Relaxed structures: Na6Cl5Br

In Na6Cl5Br, one Na atom in 12 (site 1 of 4) was replaced by Li, Cd or Pb. All runs used one cell of 24 atoms, in which the atoms and the lattice relaxed.

Na6Cl5Br (P2/m), relaxed in PBE (VASP):
{"group": "P2/m", "cell": {"a": 5.76, "b": 5.759, "c": 9.093, "beta": 108.47}, "sites": [["Br", "1e", 0.5, 0.5, 0], ["Cl", "1a", 0, 0, 0], ["Cl", "2m", 0.3319, 0, 0.6639], ["Cl", "2n", 0.1665, 0.5, 0.3328], ["Na", "1b", 0, 0.5, 0], ["Na", "1d", 0.5, 0, 0], ["Na", "2m", 0.1659, 0, 0.3318], ["Na", "2n", 0.3278, 0.5, 0.6564]]}

Li substituting for Na (site 1 of 4) in Na6Cl5Br (P2/m), 1 in 12, relaxed in PBE (VASP):
24
Lattice="5.7234 5.7263 -0.0003 5.7234 -5.7263 0.0003 0 2.8636 -8.5623" pbc="T T T"
Na 5.723 -0.017 -8.549
Na 2.845 2.863 -8.542
Cl 5.723 2.858 -8.544
Na 8.601 2.863 -8.542
Na 5.723 5.743 -8.548
Cl 5.723 -2.858 -8.442
Li 5.723 -2.872 -5.706
Cl 5.723 -0.081 -5.684
Cl 2.776 2.863 -5.719
Na 5.723 2.863 -5.722
Cl 8.67 2.863 -5.719
Cl 5.723 5.813 -5.689
Na 2.862 -0.002 -5.622
Na 8.585 -0.002 -5.622
Cl 5.723 -2.867 -3.004
Na 2.845 2.866 -2.96
Na 8.601 2.866 -2.96
Cl 5.723 2.871 -2.901
Cl 2.855 0.001 -2.836
Na 5.723 -0.012 -2.85
Cl 8.592 0.001 -2.836
Na 5.723 5.742 -2.838
Br 2.857 2.863 -0.02
Br 8.59 2.863 -0.02

Cd substituting for Na (site 1 of 4) in Na6Cl5Br (P2/m), 1 in 12, spin-polarized, relaxed in PBE (VASP):
24
Lattice="5.8048 5.8042 0.001 5.8048 -5.8042 -0.001 0 2.9005 -8.6881" pbc="T T T"
Br 2.9 -0.001 -8.672
Na 5.805 0.006 -8.652
Br 8.71 -0.001 -8.672
Cd 5.805 -2.905 -5.808
Cl 5.805 0.087 -5.759
Cl 2.994 2.901 -5.792
Na 5.805 2.901 -5.805
Cl 8.616 2.901 -5.792
Cl 5.805 5.714 -5.77
Na 2.904 -0.002 -5.702
Na 8.706 -0.002 -5.702
Na 2.912 2.903 -2.973
Na 8.697 2.903 -2.973
Cl 2.907 0 -2.907
Na 5.805 0.01 -2.873
Cl 8.702 0 -2.907
Cl 5.805 2.897 -2.896
Na 5.805 5.795 -2.921
Cl 5.805 -2.896 -2.818
Cl 5.805 5.799 -0.11
Na 2.911 0 -0.017
Cl 5.805 0.004 -0.019
Na 8.698 0 -0.017
Na 5.805 2.893 -0.013

Pb substituting for Na (site 1 of 4) in Na6Cl5Br (P2/m), 1 in 12, spin-polarized, relaxed in PBE (VASP):
24
Lattice="5.7624 5.7798 0.0729 5.7624 -5.7798 -0.0729 0 2.7819 -9.0141" pbc="T T T"
Cl 5.762 2.803 -8.964
Na 5.762 -0.208 -8.922
Br 2.89 5.64 -8.868
Br 8.635 5.64 -8.868
Pb 5.762 -2.944 -6.088
Na 5.762 2.828 -6.028
Cl 5.762 5.639 -5.99
Na 2.88 -0.06 -5.922
Na 8.645 -0.06 -5.922
Cl 5.762 0.012 -5.916
Cl 2.95 2.826 -5.943
Cl 8.575 2.826 -5.943
Cl 2.894 -0.013 -3.088
Cl 8.631 -0.013 -3.088
Cl 5.762 2.822 -3.057
Na 5.762 5.825 -3.086
Na 2.84 2.876 -2.997
Na 8.685 2.876 -2.997
Na 5.762 -0.019 -2.9
Cl 5.762 -2.794 -2.614
Cl 5.762 5.635 -0.408
Na 2.838 -0.03 -0.143
Na 8.687 -0.03 -0.143
Na 5.762 2.864 -0.127
